Relaxed structures from a DFT study of B on O's site in BaTiO3 (P4mm)

They can include metastable forms and reference structures, such as a clean host or a free molecule. Learned potentials proposed many of the starting structures, and made any amorphous part.

A periodic cell (BBa26O77Ti26, charge +1), relaxed in r2SCAN:
130
Lattice="11.9159 3.972 0 0 11.9159 -4.1134 3.972 0 12.3402" pbc="T T T"
Ti 5.942 9.922 -2.155
Ti 9.888 9.922 -2.194
Ti 1.996 9.878 -2.136
Ti 9.956 13.86 -2.133
O 5.944 7.936 -2.004
O 1.989 7.955 -1.995
O 3.991 9.921 -1.991
O 7.94 9.938 -2.01
O 11.885 9.963 -2.037
O 5.99 11.909 -1.985
O 9.919 11.938 -1.998
O 7.981 13.937 -1.971
O 11.927 13.911 -1.99
O 2.084 11.911 -1.908
Ba 7.915 3.949 -0.057
Ba 7.904 7.949 -0.055
Ba 11.769 8.094 -0.129
Ba 3.97 3.951 0.001
Ba 3.957 7.917 -0.02
Ba 7.938 11.905 -0.001
Ba 11.915 11.897 -0.016
O 1.972 5.938 0.123
O 5.941 5.946 0.125
O 9.865 5.952 0.059
O 1.99 9.915 0.128
O 5.967 9.906 0.144
O 9.888 9.944 0.141
Ba 4.052 11.843 0.085
O 9.932 13.892 0.119
O 5.969 1.973 0.158
B 1.583 2.013 0.324
O 12.499 5.97 1.256
Ti 9.739 5.946 1.912
Ti 6.057 1.972 2
Ti 1.938 5.861 1.979
Ti 5.862 5.934 1.967
Ti 1.98 9.851 1.977
Ti 5.952 9.89 1.992
Ti 9.894 9.94 1.984
Ti 9.922 13.905 1.964
O 5.982 3.982 2.131
O 10.027 4.039 2.105
O 3.993 5.973 2.118
O 7.947 5.954 2.097
O 5.973 7.933 2.132
O 10.015 7.869 2.102
O 1.987 7.96 2.117
O 3.979 9.918 2.13
O 7.963 9.885 2.137
O 11.925 9.907 2.116
O 5.974 11.887 2.134
O 9.928 11.888 2.123
O 7.962 13.886 2.133
O 11.905 13.898 2.107
O 4.108 1.979 2.243
O 2.081 3.995 2.177
Ti 2.282 1.869 2.344
Ba 11.922 3.922 4.139
Ba 7.948 3.964 4.12
Ba 3.968 7.926 4.106
Ba 7.946 7.927 4.109
Ba 11.924 7.951 4.119
Ba 3.972 11.893 4.103
Ba 7.927 11.908 4.112
Ba 11.903 11.889 4.084
Ba 4.027 3.99 4.182
O 9.995 5.949 4.178
O 5.965 5.958 4.239
O 5.967 9.919 4.243
O 9.919 9.914 4.224
O 13.901 9.931 4.23
O 9.911 13.885 4.239
O 13.878 13.881 4.203
O 1.879 2.012 4.259
O 5.998 1.977 4.278
Ti 13.869 13.847 6.033
Ti 5.977 1.968 6.147
Ti 5.978 5.946 6.09
Ti 9.959 5.954 6.054
Ti 5.957 9.902 6.081
Ti 9.923 9.921 6.071
Ti 13.898 9.892 6.075
Ti 9.924 13.892 6.069
O 3.948 1.978 6.205
O 5.966 3.976 6.237
O 9.921 3.955 6.211
O 13.892 3.991 6.229
Ti 13.917 5.905 6.198
O 3.971 5.963 6.23
O 7.946 5.951 6.2
O 11.866 5.952 6.237
O 5.967 7.946 6.24
O 9.914 7.94 6.21
O 13.892 7.964 6.236
O 3.956 9.896 6.195
O 7.933 9.931 6.232
O 11.898 9.923 6.206
O 9.909 11.909 6.229
O 13.882 11.921 6.215
O 11.894 13.881 6.212
O 5.926 11.925 6.262
Ba 15.763 15.724 8.122
Ba 3.974 3.963 8.206
Ba 7.934 3.962 8.212
Ba 11.895 3.958 8.205
Ba 3.973 7.915 8.2
Ba 7.947 7.926 8.205
Ba 11.894 7.933 8.196
Ba 7.965 11.896 8.223
Ba 11.904 11.901 8.186
O 5.912 1.978 8.277
O 9.897 5.944 8.338
O 5.963 5.952 8.345
O 13.85 5.954 8.272
O 9.921 9.924 8.343
O 13.874 9.949 8.318
O 5.957 9.935 8.364
O 13.871 13.875 8.365
O 3.861 1.976 10.243
Ti 5.958 1.964 10.226
Ti 5.972 5.925 10.194
Ti 13.915 5.927 10.186
Ti 9.942 5.951 10.178
O 9.899 3.941 10.344
O 5.923 3.964 10.347
O 13.855 3.952 10.301
O 7.907 5.941 10.349
O 11.853 5.942 10.315
O 13.85 7.96 10.293
O 7.901 1.973 10.369

A periodic cell (BBa26O77Ti26, charge +3), relaxed in r2SCAN:
130
Lattice="11.9159 3.972 0 0 11.9159 -4.1134 3.972 0 12.3402" pbc="T T T"
O 5.967 13.882 -3.987
Ti 5.918 9.901 -2.162
Ti 9.86 9.919 -2.194
Ti 1.996 9.844 -2.129
Ti 9.921 13.827 -2.121
O 2 7.945 -1.996
O 5.948 7.927 -2.005
O 3.985 9.914 -1.993
O 7.955 9.895 -2.024
O 11.914 9.972 -2.048
O 5.973 11.9 -2.001
O 9.906 11.905 -1.999
O 7.95 13.907 -1.979
O 11.908 13.873 -1.986
O 2.053 11.926 -1.945
Ba 7.907 3.927 -0.021
Ba 3.957 3.96 0.015
O 9.852 5.958 0
Ba 3.953 7.916 -0.012
Ba 7.886 7.966 -0.017
Ba 11.756 8.259 -0.019
Ba 4.019 11.845 0.05
Ba 7.924 11.896 -0.01
Ba 11.907 11.915 -0.012
O 1.985 5.948 0.134
O 5.945 5.936 0.107
O 1.987 9.919 0.119
O 5.955 9.915 0.137
O 9.854 9.979 0.145
O 9.912 13.886 0.105
B 1.138 1.988 0.458
O 12.155 5.961 1.533
Ti 5.888 5.934 1.95
Ti 9.814 5.944 1.851
Ti 6.037 1.958 1.961
Ti 1.957 5.891 1.985
Ti 1.97 9.859 1.967
Ti 5.938 9.901 1.984
Ti 9.871 9.967 2.001
Ti 9.914 13.911 1.953
O 4.035 1.975 2.124
O 5.973 3.966 2.108
O 9.984 4.009 2.076
O 7.98 5.947 2.065
O 3.996 5.961 2.109
O 5.969 7.929 2.11
O 9.977 7.895 2.083
O 1.991 7.964 2.115
O 3.971 9.932 2.126
O 7.944 9.91 2.138
O 11.919 9.938 2.124
O 5.958 11.911 2.124
O 9.917 11.907 2.128
O 11.903 13.9 2.092
O 2.045 3.989 2.157
Ti 2.223 1.891 2.289
Ba 11.91 3.93 4.097
Ba 4.01 3.989 4.143
Ba 7.957 3.976 4.077
Ba 3.973 7.918 4.087
Ba 7.957 7.91 4.071
Ba 11.909 7.94 4.081
Ba 3.954 11.871 4.079
Ba 7.947 11.901 4.078
Ba 11.908 11.897 4.074
O 1.913 1.995 4.234
O 5.958 1.975 4.231
O 5.969 5.947 4.215
O 10.01 5.943 4.192
O 5.964 9.908 4.216
O 9.914 9.921 4.21
O 13.903 9.927 4.219
O 9.915 13.901 4.234
O 13.876 13.899 4.205
Ti 9.943 5.956 6.038
Ti 5.982 9.894 6.044
Ti 13.91 13.823 6.03
Ti 5.956 1.969 6.059
Ti 5.968 5.942 6.055
Ti 9.924 9.919 6.056
Ti 13.884 9.877 6.056
Ti 9.999 13.894 6.064
O 3.953 1.987 6.206
O 7.933 1.98 6.233
O 5.961 3.968 6.221
O 9.931 3.958 6.202
O 13.895 4 6.23
O 7.96 5.947 6.185
Ti 13.9 5.902 6.156
O 3.973 5.953 6.213
O 5.967 7.938 6.211
O 9.925 7.942 6.199
O 13.89 7.959 6.223
O 3.947 9.879 6.178
O 7.933 9.928 6.212
O 11.9 9.925 6.196
O 5.941 11.913 6.205
O 9.915 11.918 6.216
O 13.875 11.929 6.2
O 11.904 13.92 6.204
O 11.916 5.957 6.257
Ba 3.95 3.991 8.166
Ba 7.945 3.974 8.162
Ba 11.896 3.955 8.181
Ba 3.969 7.893 8.182
Ba 7.934 7.926 8.176
Ba 11.879 7.933 8.178
Ba 7.952 11.87 8.226
Ba 11.896 11.886 8.179
Ba 15.768 15.552 8.206
O 9.897 5.941 8.345
O 5.966 5.953 8.333
O 9.909 9.916 8.339
O 13.876 9.931 8.321
O 5.86 1.979 8.356
O 13.967 5.961 8.38
O 5.963 9.909 8.368
O 13.838 13.832 8.368
Ti 6.118 1.949 10.144
Ti 5.907 5.903 10.164
Ti 9.805 5.938 10.178
O 5.943 3.968 10.316
O 9.905 3.957 10.344
O 13.96 4.021 10.337
O 7.929 5.941 10.339
O 11.884 5.943 10.298
Ti 13.668 5.934 10.256
O 13.956 7.913 10.325
O 7.923 1.975 10.389
O 4.68 1.988 11.504

A periodic cell (BBa26O77Ti26, charge -2, atomic moments summing to 0.4 μB), relaxed in r2SCAN:
130
Lattice="11.9159 3.972 0 0 11.9159 -4.1134 3.972 0 12.3402" pbc="T T T"
Ti 1.978 9.941 -2.161
Ti 5.952 9.927 -2.156
Ti 9.922 9.931 -2.174
Ti 9.912 13.901 -2.155
O 1.986 7.943 -2.025
O 5.958 7.942 -2.022
O 3.979 9.924 -2.023
O 7.945 9.928 -2.021
O 11.91 9.931 -2.032
O 1.987 11.881 -1.976
O 5.961 11.9 -2.02
O 9.927 11.91 -2.018
O 7.961 13.893 -2.021
O 11.917 13.894 -2.024
B 1.982 1.986 -0.008
Ba 4.003 3.997 -0.043
Ba 7.931 3.965 -0.036
Ba 3.961 7.94 -0.043
Ba 7.943 7.939 -0.04
Ba 11.885 7.972 -0.047
Ba 3.982 11.915 -0.014
Ba 7.927 11.925 -0.036
Ba 11.92 11.909 -0.046
O 5.942 1.984 0.105
O 1.985 5.936 0.091
O 5.96 5.962 0.095
O 9.938 5.954 0.089
O 1.986 9.919 0.096
O 5.957 9.911 0.081
O 9.923 9.931 0.092
O 9.943 13.895 0.082
Ti 1.981 5.938 1.95
Ti 1.975 9.924 1.948
Ti 5.949 9.934 1.942
Ti 9.919 9.935 1.945
Ti 9.919 13.899 1.943
Ti 5.927 1.99 1.987
Ti 5.957 5.971 1.955
Ti 9.937 5.959 1.953
Ti 1.973 1.982 2.082
O 3.996 1.978 2.129
O 1.987 3.99 2.136
O 5.961 3.969 2.092
O 9.926 3.961 2.093
O 3.976 5.948 2.09
O 7.942 5.949 2.09
O 11.882 5.948 2.128
O 1.987 7.932 2.093
O 5.961 7.926 2.087
O 9.929 7.934 2.09
O 3.977 9.915 2.089
O 7.949 9.916 2.089
O 11.914 9.919 2.088
O 5.957 11.881 2.058
O 9.931 11.899 2.088
O 7.971 13.893 2.06
O 11.923 13.889 2.087
O 13.898 15.872 2.107
Ba 3.986 3.967 4.097
Ba 7.93 3.961 4.076
Ba 11.908 3.962 4.092
Ba 3.968 7.936 4.067
Ba 7.945 7.938 4.069
Ba 11.91 7.946 4.087
Ba 3.976 11.912 4.06
Ba 7.937 11.917 4.054
Ba 11.914 11.909 4.063
O 5.962 1.982 4.18
O 5.956 5.969 4.193
O 9.92 5.956 4.209
O 5.957 9.913 4.181
O 9.929 9.929 4.202
O 13.898 9.934 4.214
O 9.946 13.899 4.189
O 13.901 13.897 4.206
O 1.969 1.984 4.261
Ti 5.954 9.928 6.037
Ti 9.914 13.89 6.047
Ti 5.951 1.987 6.121
Ti 5.962 5.957 6.055
Ti 9.929 5.955 6.06
Ti 13.901 5.955 6.104
Ti 9.929 9.922 6.053
Ti 13.902 9.921 6.062
O 5.954 11.905 6.123
Ti 13.89 13.886 6.054
O 3.954 1.982 6.191
O 5.956 3.993 6.17
O 9.928 3.967 6.2
O 3.964 5.967 6.203
O 7.939 5.964 6.206
O 11.895 5.959 6.219
O 5.955 7.956 6.195
O 9.925 7.955 6.202
O 13.894 7.957 6.221
O 3.968 9.937 6.196
O 7.94 9.938 6.197
O 11.906 9.938 6.205
O 9.928 11.926 6.199
O 13.893 11.93 6.207
O 11.919 13.909 6.202
O 5.963 1.986 8.112
Ba 3.978 3.969 8.174
Ba 7.935 3.962 8.167
Ba 11.909 3.963 8.184
Ba 3.972 7.949 8.183
Ba 7.935 7.949 8.182
Ba 11.91 7.945 8.187
Ba 7.972 11.888 8.186
Ba 11.901 11.926 8.188
Ba 15.854 15.853 8.183
O 5.955 5.977 8.299
O 9.92 5.959 8.319
O 13.879 5.957 8.302
O 5.958 9.946 8.32
O 9.932 9.921 8.328
O 13.896 9.937 8.321
O 13.895 13.896 8.327
O 3.944 1.991 10.235
Ti 5.953 1.971 10.163
O 7.965 1.992 10.24
O 5.956 4 10.236
Ti 5.96 5.944 10.153
Ti 13.907 5.947 10.162
Ti 9.933 5.955 10.166
O 9.928 3.982 10.311
O 13.892 3.983 10.312
O 7.942 5.963 10.311
O 11.905 5.963 10.314
O 13.894 7.95 10.314

A periodic cell (BBa26O77Ti26, atomic moments summing to 0.6 μB), relaxed in r2SCAN:
130
Lattice="11.9159 3.972 0 0 11.9159 -4.1134 3.972 0 12.3402" pbc="T T T"
Ti 1.983 9.926 -2.165
Ti 5.961 9.931 -2.152
Ti 9.923 9.934 -2.17
Ti 9.913 13.899 -2.152
O 1.99 7.95 -2.014
O 5.961 7.946 -2.009
O 3.974 9.935 -2.012
O 7.95 9.928 -2.011
O 11.92 9.931 -2.014
O 1.99 11.939 -2.027
O 5.971 11.907 -2.008
O 9.937 11.915 -2.01
O 7.962 13.901 -2.006
O 11.927 13.909 -2.013
B 1.998 1.991 0.018
Ba 4.025 4.002 -0.034
Ba 7.945 3.966 -0.029
Ba 3.974 7.946 -0.034
Ba 7.945 7.938 -0.032
Ba 11.863 7.978 -0.033
Ba 3.994 11.905 -0.013
Ba 7.942 11.92 -0.032
Ba 11.917 11.918 -0.038
O 5.95 1.988 0.118
O 1.989 5.948 0.1
O 5.965 5.962 0.111
O 9.95 5.957 0.113
O 1.99 9.939 0.103
O 5.965 9.918 0.103
O 9.929 9.931 0.109
O 9.943 13.898 0.101
Ti 1.986 5.953 1.942
Ti 1.985 9.928 1.948
Ti 5.958 9.927 1.949
Ti 5.934 1.987 1.98
Ti 5.96 5.963 1.96
Ti 9.923 5.955 1.966
Ti 9.924 9.93 1.955
Ti 9.926 13.896 1.951
O 1.988 3.959 2.084
O 5.972 3.987 2.104
O 9.932 3.973 2.108
O 3.975 5.957 2.097
O 7.95 5.965 2.103
O 1.989 7.941 2.092
O 5.962 7.944 2.106
O 9.931 7.948 2.105
O 3.978 9.925 2.098
O 7.949 9.927 2.1
O 11.923 9.925 2.095
O 5.96 11.901 2.084
O 9.938 11.912 2.1
O 7.968 13.901 2.083
O 11.93 13.9 2.094
Ti 1.958 1.98 2.177
O 4.013 1.989 2.163
O 11.899 5.96 2.163
Ba 3.992 3.985 4.099
Ba 7.94 3.969 4.083
Ba 11.897 3.956 4.104
Ba 3.967 7.943 4.079
Ba 7.946 7.948 4.082
Ba 11.898 7.96 4.103
Ba 3.969 11.906 4.07
Ba 7.945 11.914 4.068
Ba 11.92 11.916 4.075
O 5.971 1.987 4.226
O 5.961 5.974 4.216
O 9.922 5.961 4.229
O 5.959 9.931 4.223
O 9.935 9.932 4.219
O 13.902 9.922 4.216
O 9.955 13.901 4.197
O 13.905 13.899 4.214
O 1.987 1.991 4.26
Ti 9.91 13.902 6.047
Ti 5.959 1.984 6.106
Ti 5.958 5.963 6.061
Ti 9.925 5.96 6.069
Ti 13.9 5.959 6.121
Ti 5.953 9.931 6.068
Ti 9.93 9.935 6.063
Ti 13.899 9.933 6.06
Ti 13.888 13.9 6.056
O 3.963 1.988 6.208
O 5.961 3.991 6.197
O 9.936 3.974 6.213
O 13.903 3.972 6.223
O 3.975 5.967 6.214
O 7.944 5.969 6.217
O 11.912 5.961 6.221
O 13.902 7.95 6.226
O 5.961 7.955 6.218
O 9.933 7.95 6.217
O 3.977 9.936 6.215
O 7.95 9.937 6.215
O 11.921 9.933 6.213
O 5.961 11.928 6.198
O 9.945 11.914 6.212
O 13.906 11.917 6.211
O 11.935 13.904 6.212
O 5.971 1.989 8.189
Ba 3.97 3.983 8.182
Ba 7.947 3.976 8.178
Ba 11.911 3.965 8.196
Ba 3.969 7.95 8.192
Ba 7.946 7.95 8.192
Ba 11.909 7.954 8.195
Ba 7.993 11.886 8.196
Ba 11.919 11.93 8.194
Ba 15.835 15.851 8.198
O 5.959 5.964 8.334
O 9.932 5.965 8.332
O 13.883 5.961 8.312
O 5.961 9.945 8.333
O 9.938 9.933 8.339
O 13.901 9.938 8.331
O 13.905 13.902 8.337
Ti 5.926 1.984 10.129
O 3.961 1.988 10.247
O 7.989 1.988 10.247
Ti 5.958 5.953 10.176
Ti 9.93 5.962 10.171
Ti 13.89 5.957 10.164
O 5.961 3.97 10.309
O 9.946 3.983 10.325
O 13.902 3.979 10.323
O 7.948 5.961 10.327
O 11.921 5.964 10.325
O 13.901 7.945 10.323

A periodic cell (BBa26O77Ti26, charge +2, atomic moments summing to 0.7 μB), relaxed in r2SCAN:
130
Lattice="11.9159 3.972 0 0 11.9159 -4.1134 3.972 0 12.3402" pbc="T T T"
Ti 5.944 9.926 -2.161
Ti 9.889 9.922 -2.207
Ti 2.001 9.888 -2.139
Ti 9.957 13.852 -2.137
O 5.943 7.941 -2.011
O 1.99 7.96 -2.002
O 3.982 9.933 -1.994
O 7.939 9.942 -2.019
O 11.893 9.968 -2.049
O 5.982 11.916 -1.991
O 9.918 11.94 -2.004
O 7.969 13.938 -1.979
O 11.918 13.909 -1.999
O 2.054 11.944 -1.919
Ba 7.909 3.946 -0.06
Ba 7.896 7.949 -0.058
Ba 11.76 8.123 -0.131
Ba 3.98 3.958 -0.024
O 9.882 5.953 0.045
Ba 3.956 7.915 -0.028
Ba 7.941 11.901 -0.009
Ba 11.915 11.9 -0.025
O 5.963 1.976 0.137
O 1.976 5.927 0.126
O 5.935 5.942 0.115
O 1.99 9.913 0.133
O 5.964 9.907 0.14
O 9.886 9.943 0.134
Ba 4.04 11.839 0.078
O 9.931 13.889 0.114
B 1.593 2.003 0.249
O 0.643 1.995 1.155
Ti 9.726 5.95 1.912
Ti 6.053 1.974 1.979
Ti 1.932 5.873 1.973
Ti 5.855 5.933 1.957
Ti 1.981 9.844 1.978
Ti 5.943 9.883 1.986
Ti 9.883 9.949 1.983
Ti 9.929 13.908 1.961
O 5.971 3.978 2.123
O 10.035 4.053 2.099
O 3.987 5.955 2.113
O 7.938 5.953 2.084
O 1.986 7.945 2.113
O 5.963 7.932 2.123
O 10.03 7.854 2.098
O 3.98 9.915 2.125
O 7.97 9.88 2.131
O 11.933 9.905 2.112
O 5.974 11.892 2.124
O 9.93 11.88 2.117
O 7.954 13.887 2.118
O 11.908 13.89 2.104
O 4.075 1.981 2.202
O 2.054 3.963 2.178
Ti 2.266 1.917 2.389
Ba 11.921 3.913 4.147
Ba 7.952 3.966 4.109
Ba 3.969 7.915 4.1
Ba 7.941 7.93 4.102
Ba 11.911 7.962 4.133
Ba 3.978 11.883 4.1
Ba 7.937 11.902 4.093
Ba 11.9 11.887 4.08
O 1.925 1.997 4.226
Ba 4.026 3.999 4.183
O 9.992 5.948 4.177
O 5.968 5.954 4.232
O 5.967 9.916 4.234
O 9.919 9.913 4.221
O 13.901 9.925 4.23
O 9.912 13.886 4.226
O 13.88 13.881 4.196
O 5.983 1.976 4.258
Ti 9.952 5.962 6.048
Ti 13.875 13.835 6.027
Ti 5.988 1.963 6.105
Ti 5.977 5.944 6.081
Ti 5.967 9.895 6.072
Ti 9.922 9.925 6.07
Ti 13.897 9.89 6.075
Ti 9.934 13.891 6.059
O 3.947 1.979 6.208
O 5.968 3.97 6.229
O 9.929 3.95 6.207
O 13.898 3.993 6.229
O 7.959 5.95 6.195
O 3.979 5.961 6.223
O 11.895 5.952 6.222
O 5.97 7.945 6.231
O 9.921 7.935 6.206
O 13.894 7.962 6.227
O 3.955 9.893 6.181
O 7.934 9.932 6.224
O 11.898 9.923 6.204
O 5.929 11.925 6.236
O 9.909 11.909 6.219
O 13.88 11.925 6.208
O 11.895 13.885 6.201
Ti 13.921 5.901 6.26
Ba 15.761 15.692 8.113
Ba 3.973 3.971 8.202
Ba 7.951 3.973 8.193
Ba 11.895 3.956 8.208
Ba 3.977 7.913 8.19
Ba 7.951 7.93 8.194
Ba 11.897 7.933 8.2
Ba 7.963 11.897 8.209
Ba 11.902 11.906 8.182
O 5.929 1.979 8.287
O 9.913 5.946 8.332
O 5.969 5.952 8.331
O 13.875 5.952 8.264
O 9.917 9.928 8.339
O 13.877 9.951 8.305
O 5.957 9.942 8.363
O 13.867 13.877 8.357
Ti 5.976 1.962 10.152
Ti 5.973 5.928 10.173
Ti 13.917 5.923 10.222
Ti 9.94 5.955 10.172
O 3.89 1.984 10.277
O 7.9 1.977 10.348
O 9.904 3.947 10.332
O 5.926 3.967 10.335
O 13.863 3.967 10.293
O 7.915 5.945 10.337
O 11.875 5.949 10.311
O 13.858 7.967 10.286

A periodic cell (BBa26O77Ti26, charge +5), relaxed in r2SCAN:
130
Lattice="11.9159 3.972 0 0 11.9159 -4.1134 3.972 0 12.3402" pbc="T T T"
Ti 9.862 9.878 -2.188
O 0.012 6.018 -2.059
Ti 2.03 9.824 -2.104
Ti 5.941 9.895 -2.148
O 1.91 11.947 -2.073
Ti 9.939 13.793 -2.116
O 2.01 7.919 -1.981
O 5.952 7.908 -2.008
O 3.963 9.915 -1.971
O 7.942 9.89 -2.012
O 5.933 11.899 -2.003
O 9.884 11.896 -1.991
O 11.886 13.821 -1.967
O 7.9 13.894 -1.997
Ba 7.949 3.934 -0.002
Ba 3.97 3.99 0.01
O 9.995 5.95 0.037
B 11.362 5.943 0.026
Ba 3.969 7.918 -0.008
Ba 7.926 7.925 -0.006
Ba 11.942 8.391 0.012
Ba 3.973 11.866 0.003
Ba 7.913 11.875 -0.014
Ba 11.894 11.93 -0.002
O 5.942 1.974 0.11
O 5.946 5.927 0.123
O 1.982 9.912 0.121
O 5.959 9.896 0.131
O 9.886 13.871 0.125
O 2.029 6.009 0.167
O 9.878 9.956 0.16
O 12.016 5.942 1.246
O 3.837 1.963 1.994
Ti 6.024 1.956 1.953
O 1.914 3.909 2.045
Ti 5.857 5.921 1.973
Ti 1.945 5.985 2.021
Ti 1.977 9.881 1.973
Ti 5.928 9.88 1.966
Ti 9.848 9.908 2.01
Ti 9.898 13.838 1.97
O 5.931 3.943 2.116
O 9.97 4.006 2.106
O 3.983 5.927 2.136
O 7.971 5.932 2.104
O 1.996 7.945 2.143
O 5.958 7.918 2.12
O 9.972 7.914 2.113
O 3.961 9.915 2.118
O 7.939 9.902 2.141
O 5.936 11.904 2.111
O 9.895 11.917 2.143
O 11.887 13.883 2.102
Ti 9.77 5.906 2.22
O 11.937 9.971 2.153
Ti 2.03 1.953 2.27
O 1.881 1.958 4.094
Ba 3.959 3.949 4.115
Ba 7.91 3.91 4.13
O 9.997 5.936 4.113
Ba 3.972 7.913 4.103
Ba 7.917 7.922 4.126
Ba 11.885 7.971 4.146
Ba 3.964 11.833 4.085
Ba 7.925 11.899 4.103
Ba 11.885 11.906 4.096
O 5.905 1.959 4.212
Ba 11.89 3.877 4.153
O 5.959 5.924 4.219
O 5.96 9.92 4.237
O 9.9 9.921 4.231
O 13.904 9.899 4.213
O 13.87 13.887 4.215
O 9.872 13.893 4.274
Ti 5.937 1.927 6.043
Ti 13.918 13.821 6.041
Ti 5.923 5.888 6.052
Ti 5.994 9.843 6.058
Ti 9.913 9.916 6.07
Ti 13.87 9.887 6.06
Ti 9.986 13.875 6.114
O 3.916 1.972 6.183
O 7.891 1.974 6.236
O 5.937 3.961 6.221
O 9.914 3.975 6.212
O 13.887 3.976 6.216
O 3.973 5.94 6.216
O 7.973 5.932 6.188
Ti 9.898 5.911 6.175
O 11.921 5.942 6.224
Ti 13.885 5.907 6.24
O 5.964 7.934 6.211
O 9.915 7.923 6.204
O 13.885 7.927 6.204
O 3.935 9.847 6.172
O 7.922 9.927 6.221
O 11.903 9.912 6.201
O 9.897 11.907 6.238
O 13.868 11.902 6.203
O 11.878 13.901 6.223
O 5.886 11.946 6.297
Ba 7.92 3.93 8.196
Ba 11.871 3.909 8.2
Ba 3.949 3.989 8.178
Ba 3.958 7.859 8.189
Ba 7.935 7.911 8.189
Ba 11.868 7.94 8.19
Ba 4.015 11.431 8.24
Ba 7.96 11.85 8.235
Ba 11.897 11.879 8.195
O 5.97 5.924 8.338
O 9.917 5.926 8.294
O 13.951 5.943 8.292
O 13.873 9.908 8.324
O 5.829 1.968 8.376
O 6 9.831 8.384
O 9.9 9.904 8.353
O 13.855 13.835 8.372
Ti 5.996 1.947 10.157
Ti 5.914 5.93 10.158
Ti 9.82 5.921 10.184
Ti 13.747 5.904 10.175
O 9.909 3.973 10.348
O 13.941 4.004 10.316
O 7.952 5.926 10.32
O 11.948 5.941 10.316
O 13.95 7.925 10.318
O 7.811 1.981 10.442
O 5.89 3.949 10.402
O 4.039 1.976 11.126

A periodic cell (BBa26O77Ti26, charge +4, atomic moments summing to 0.8 μB), relaxed in r2SCAN:
130
Lattice="11.9159 3.972 0 0 11.9159 -4.1134 3.972 0 12.3402" pbc="T T T"
O 5.969 13.879 -3.969
Ti 9.858 9.953 -2.177
Ti 1.993 9.88 -2.125
Ti 5.915 9.913 -2.139
Ti 9.936 13.862 -2.121
O 5.917 7.925 -1.986
O 1.982 7.958 -1.989
O 3.962 9.941 -1.973
O 7.953 9.879 -2.004
O 11.909 9.964 -2.02
O 5.986 11.888 -1.976
O 9.913 11.9 -1.993
O 2.031 12.002 -1.969
O 7.962 13.896 -1.962
O 11.904 13.908 -1.988
O 1.35 1.993 -0.29
Ba 7.902 3.927 -0.01
Ba 3.943 3.955 0.031
O 9.926 5.957 0.001
Ba 3.936 7.925 0.001
Ba 7.865 7.959 -0.004
Ba 11.761 8.193 -0.048
Ba 7.929 11.892 0.011
Ba 11.899 11.926 -0.004
O 1.976 5.92 0.147
O 5.917 5.926 0.123
O 1.979 9.933 0.145
O 9.867 9.954 0.147
Ba 4.046 11.815 0.107
O 9.922 13.888 0.128
O 5.954 9.903 0.16
B 1.017 1.996 0.97
O 11.948 5.952 1.839
Ti 9.782 5.94 1.906
Ti 6.067 1.954 1.982
Ti 1.933 5.949 1.99
Ti 5.867 5.916 1.966
Ti 1.953 9.902 1.99
Ti 5.936 9.871 2.01
Ti 9.861 9.93 1.999
Ti 9.907 13.889 1.972
O 2.034 3.848 2.134
O 5.99 3.966 2.128
O 9.939 3.994 2.087
O 3.982 5.916 2.133
O 7.965 5.948 2.06
O 1.981 7.899 2.122
O 5.959 7.921 2.13
O 9.937 7.905 2.094
O 3.964 9.909 2.144
O 7.943 9.9 2.148
O 11.929 9.884 2.126
O 5.957 11.903 2.145
O 9.927 11.897 2.134
O 7.942 13.89 2.145
O 11.911 13.886 2.119
O 4.11 1.967 2.175
Ti 2.358 1.954 2.566
Ba 11.906 3.945 4.125
Ba 7.953 3.961 4.115
Ba 3.968 7.906 4.104
Ba 7.946 7.909 4.104
Ba 11.9 7.925 4.119
Ba 3.972 11.849 4.101
Ba 7.955 11.884 4.09
Ba 11.903 11.885 4.09
Ba 4.052 4.018 4.212
O 9.973 5.944 4.204
O 5.972 5.951 4.245
O 5.959 9.905 4.236
O 9.915 9.913 4.232
O 13.895 9.886 4.234
O 13.876 13.88 4.22
O 5.965 1.972 4.276
O 9.918 13.893 4.253
O 1.953 1.975 4.361
Ti 13.92 13.801 6.045
Ti 5.96 1.946 6.104
Ti 5.983 5.934 6.089
Ti 9.944 5.941 6.066
Ti 5.988 9.88 6.067
Ti 9.931 9.916 6.074
Ti 13.885 9.864 6.076
Ti 10.017 13.884 6.082
O 5.96 3.982 6.245
O 9.929 3.964 6.223
O 3.964 5.957 6.234
O 7.948 5.956 6.22
O 5.958 7.961 6.237
O 9.908 7.952 6.222
O 3.93 9.89 6.204
O 11.892 9.923 6.22
O 7.908 9.965 6.236
O 9.914 11.923 6.24
O 13.869 11.922 6.212
O 5.859 11.967 6.218
O 11.905 13.927 6.224
O 3.954 1.978 6.268
O 13.893 3.962 6.275
Ti 13.915 5.908 6.322
O 11.9 5.954 6.286
O 13.886 7.953 6.264
Ba 11.876 3.94 8.209
Ba 3.959 4.007 8.188
Ba 7.95 3.974 8.179
Ba 3.965 7.905 8.197
Ba 7.928 7.936 8.2
Ba 11.854 7.949 8.207
Ba 11.9 11.887 8.198
Ba 15.769 15.624 8.176
O 13.934 5.959 8.344
O 13.875 9.932 8.34
Ba 7.94 11.884 8.253
O 5.888 1.983 8.352
O 9.883 5.944 8.37
O 5.956 5.96 8.355
O 5.952 9.936 8.377
O 9.892 9.929 8.362
O 13.852 13.85 8.371
Ti 6.145 1.962 10.148
Ti 5.894 5.928 10.182
Ti 9.78 5.933 10.202
O 5.858 3.928 10.322
O 13.971 4.062 10.326
O 11.857 5.947 10.333
Ti 13.629 5.943 10.283
O 13.966 7.877 10.319
O 7.92 1.973 10.39
O 9.893 3.955 10.363
O 7.899 5.917 10.363
